Relaxed structures: ZnS

The crystal structure of ZnS was changed from P63mc to NiAs type, wurtzite or R3m. The composition was held, and the atoms and the lattice relaxed within each structure's symmetry.

ZnS (P63/mmc), unstable to distortion according to a learned potential, relaxed in WC (SIESTA):
{"group": "P6_3/mmc", "cell": {"a": 3.589, "c": 5.879}, "sites": [["S", "2c", "1/3", "2/3", 0.25], ["Zn", "2a", 0, 0, 0]]}

ZnS (R3m), relaxed in WC (SIESTA):
{"group": "R3m", "cell": {"a": 3.82, "c": 46.859}, "sites": [["S", "3a", 0, 0, 0.0834], ["S", "3a", 0, 0, 0.2167], ["S", "3a", 0, 0, 0.4833], ["S", "3a", 0, 0, 0.6833], ["S", "3a", 0, 0, 0.95], ["Zn", "3a", 0, 0, 0.1333], ["Zn", "3a", 0, 0, 0.2667], ["Zn", "3a", 0, 0, 0.5333], ["Zn", "3a", 0, 0, 0.7333], ["Zn", "3a", 0, 0, 0]]}
